BaPbTiSnO6 (P42/mmc)

This crystal was built from BaTiO3 (R3m) by replacing 50% of the Ti by Sn in an ordered pattern, then replacing 50% of the Ba by Pb in an ordered pattern, then rearranging the Pb and Ba atoms into a pattern of space group P42/mmc.

We optimised the atoms and lattice with plane-wave PBE in GPAW, keeping the symmetry. We then ran the hybrid PBE0 (VASP) on the result. For comparison we relaxed it with the machine-learned potential SevenNet-l3i5+D3(BJ).

Computing times, on virtual CPUs of a shared server
Method | k-points | One run
PBE (GPAW) | 4×4×3 | 4.9 min on 8 CPUs
TPSS (VASP) | 4×4×3 | not given
PBE0 (VASP) | 2×2×2 | not given
SevenNet-l3i5+D3(BJ) | n/a | 1.4 s on 1 CPU
One run is the wall time to compute the 20-atom cell from scratch, at fixed geometry with those k-points, plus any analysis of its bands, orbitals and charges, which differs between methods.

A machine-learned potential finds that this structure, once disturbed, distorts and gains at least 7 meV per atom. Spin-orbit coupling is left out of the properties listed below, though the crystal holds Pb.

Band gap (eV): PBE gives 2.73, PBE0 gives 4.76
Formation energy (eV/atom): PBE gives −2.209, SevenNet-l3i5+D3(BJ) gives −2.333
Volume per atom (Å³): PBE gives 13.50, SevenNet-l3i5+D3(BJ) gives 13.36
Harmonic-mean electron mass (m_e): PBE gives 0.757

In PBE the gap is nearly direct in this ordered cell; the valence edge is mainly O p; the conduction edge is mainly Ti d.

At 0 K, SevenNet-l3i5+D3(BJ) finds it unstable, with imaginary vibration at the zone centre (down to 48i cm⁻¹).

data_BaPbTiSnO6
_symmetry_space_group_name_H-M 'P42/mmc'
_symmetry_Int_Tables_number 131
_cell_length_a 5.757
_cell_length_b 5.757
_cell_length_c 8.145
_cell_angle_alpha 90
_cell_angle_beta 90
_cell_angle_gamma 90
loop_
_atom_site_label
_atom_site_fract_x
_atom_site_fract_y
_atom_site_fract_z
O1 0.5 0 0.2442
O2 0.2546 0.243 0
Sn1 0 0.5 0
Ti1 0.5 0 0
Pb1 0 0 0.25
Ba1 0.5 0.5 0.25